Relaxed structures: MgAl2O4

One point defect at a time was put into MgAl2O4: Mg vacancy; Al vacancy. The perfect cell has 28 atoms. Its lattice was held, and the atoms relaxed.

MgAl2O4 (Fd-3m), relaxed in LDA:
{"group": "Fd-3m", "origin": 2, "cell": {"a": 8.023}, "sites": [["Al", "16c", 0, 0, 0], ["Mg", "8b", 0.125, 0.125, 0.625], ["O", "32e", 0.0135, 0.0135, 0.2365]]}

A neutral Mg vacancy in MgAl2O4 (Fd-3m), 28-atom cell, spin-polarized, relaxed in LDA:
{"group": "P-4m2", "cell": {"a": 5.673, "c": 8.023}, "sites": [["Al", "4j", 0, 0.25, 0.1245], ["Al", "4k", 0.2556, 0.5, 0.3765], ["Mg", "1b", 0.5, 0.5, 0], ["Mg", "2g", 0, 0.5, 0.7446], ["O", "4j", 0, 0.2229, 0.8874], ["O", "4j", 0, 0.2935, 0.3584], ["O", "4k", 0.2239, 0.5, 0.1363], ["O", "4k", 0.2793, 0.5, 0.6123]]}

A neutral Al vacancy in MgAl2O4 (Fd-3m), 28-atom cell, spin-polarized, relaxed in LDA:
{"group": "P2/m", "cell": {"a": 5.673, "b": 5.673, "c": 8.023, "beta": 90.0}, "sites": [["Al", "1b", 0, 0.5, 0], ["Al", "1c", 0, 0, 0.5], ["Al", "1g", 0.5, 0, 0.5], ["Al", "4o", 0.2436, 0.2508, 0.2502], ["Mg", "2m", 0.2532, 0, 0.8706], ["Mg", "2n", 0.2553, 0.5, 0.6248], ["O", "2m", 0.0209, 0, 0.2697], ["O", "2m", 0.4674, 0, 0.2627], ["O", "2n", 0.0184, 0.5, 0.2397], ["O", "2n", 0.4526, 0.5, 0.2566], ["O", "4o", 0.2161, 0.2604, 0.0202], ["O", "4o", 0.251, 0.2215, 0.4884]]}
